Crystal record: WMoTa2S8 (P3m1)

This crystal was derived from WMoRe2S8 (P3m1; itself made from MoS2 by substitution) by replacing Re by Ta.

We optimised the atoms and lattice with plane-wave PBE+D3(BJ) in VASP, keeping the symmetry.

Computing times, on virtual CPUs of a shared server
Method | k-points | One run
PBE+D3(BJ) (VASP) | 11×11×1 | not given
MS2 (GPAW) | 11×11×1 | 6.6 min on 6 CPUs
One run is the wall time to compute the 12-atom cell from scratch, at fixed geometry with those k-points, plus any analysis of its bands, orbitals and charges, which differs between methods.

The density of states is a broadened average over interpolated bands, and can be 20% or more from the value at the Fermi level itself. The formation energy's elemental references include the S8 molecule.

The crystal is trigonal (P3m1). Its primitive cell in fractional coordinates:
a, b, c = 3.227, 3.227, 24.042 Å; α, β, γ = 90°, 90°, 120°
S 0 0 0.3098
S 0.6667 0.3333 0.1894
S 0 0 0.4386
S 0.6667 0.3333 0.0615
S 0 0 0.8095
S 0.6667 0.3333 0.6908
S 0 0 0.9419
S 0.6667 0.3333 0.5585
Mo 0 0 0.1255
W 0.6667 0.3333 0.3742
Ta 0 0 0.6248
Ta 0.6667 0.3333 0.8756

Method | Formation energy (eV/atom) | Volume per atom (Å³) | Density of states within 0.4 eV of E_F (states/eV per atom)
PBE+D3(BJ) | −1.055 | 18.07 | 0.32

It has no band gap in PBE+D3(BJ), and the states at the Fermi level are mainly Ta d and S p.